Relaxed structures: Sc2InN3

In Sc2InN3, every Sc atom was replaced by Al or Lu. Each began in the structure of Sc2InN3, and the atoms and the lattice relaxed within its symmetry.

Sc2InN3 (P-3m1), relaxed in TPSS (VASP):
{"group": "P-3m1", "cell": {"a": 3.246, "c": 7.853}, "sites": [["In", "1b", 0, 0, 0.5], ["N", "1a", 0, 0, 0], ["N", "2d", "1/3", "2/3", 0.3237], ["Sc", "2d", "1/3", "2/3", 0.8347]]}

Sc2InN3 (P-3m1), relaxed in PBE (CP2K):
{"group": "P-3m1", "cell": {"a": 3.258, "c": 7.874}, "sites": [["In", "1b", 0, 0, 0.5], ["N", "1a", 0, 0, 0], ["N", "2d", "1/3", "2/3", 0.3224], ["Sc", "2d", "1/3", "2/3", 0.835]]}

Al2InN3 (P-3m1), relaxed in PBEsol (VASP):
{"group": "P-3m1", "cell": {"a": 3.003, "c": 7.454}, "sites": [["Al", "2d", "1/3", "2/3", 0.8443], ["In", "1b", 0, 0, 0.5], ["N", "1a", 0, 0, 0], ["N", "2d", "1/3", "2/3", 0.3038]]}

Al2InN3 (P-3m1), relaxed in PBE (CP2K):
{"group": "P-3m1", "cell": {"a": 3.031, "c": 7.538}, "sites": [["Al", "2d", "1/3", "2/3", 0.8448], ["In", "1b", 0, 0, 0.5], ["N", "1a", 0, 0, 0], ["N", "2d", "1/3", "2/3", 0.3019]]}

Lu2InN3 (P-3m1), relaxed in TPSS (VASP):
{"group": "P-3m1", "cell": {"a": 3.312, "c": 7.932}, "sites": [["In", "1b", 0, 0, 0.5], ["Lu", "2d", "1/3", "2/3", 0.8296], ["N", "1a", 0, 0, 0], ["N", "2d", "1/3", "2/3", 0.3328]]}

Lu2InN3 (P-3m1), relaxed in PBE (CP2K):
{"group": "P-3m1", "cell": {"a": 3.384, "c": 8.133}, "sites": [["In", "1b", 0, 0, 0.5], ["Lu", "2d", "1/3", "2/3", 0.8299], ["N", "1a", 0, 0, 0], ["N", "2d", "1/3", "2/3", 0.3313]]}

Al2InN3 (P-3m1), held on the lattice of Sc2InN3, relaxed in PBEsol (VASP):
{"group": "P-3m1", "cell": {"a": 3.222, "c": 7.779}, "sites": [["Al", "2d", "1/3", "2/3", 0.8429], ["In", "1b", 0, 0, 0.5], ["N", "1a", 0, 0, 0], ["N", "2d", "1/3", "2/3", 0.3057]]}

Al2InN3 (P-3m1), held on the lattice of Sc2InN3, relaxed in PBE (CP2K):
{"group": "P-3m1", "cell": {"a": 3.257, "c": 7.874}, "sites": [["Al", "2d", "1/3", "2/3", 0.8433], ["In", "1b", 0, 0, 0.5], ["N", "1a", 0, 0, 0], ["N", "2d", "1/3", "2/3", 0.3036]]}
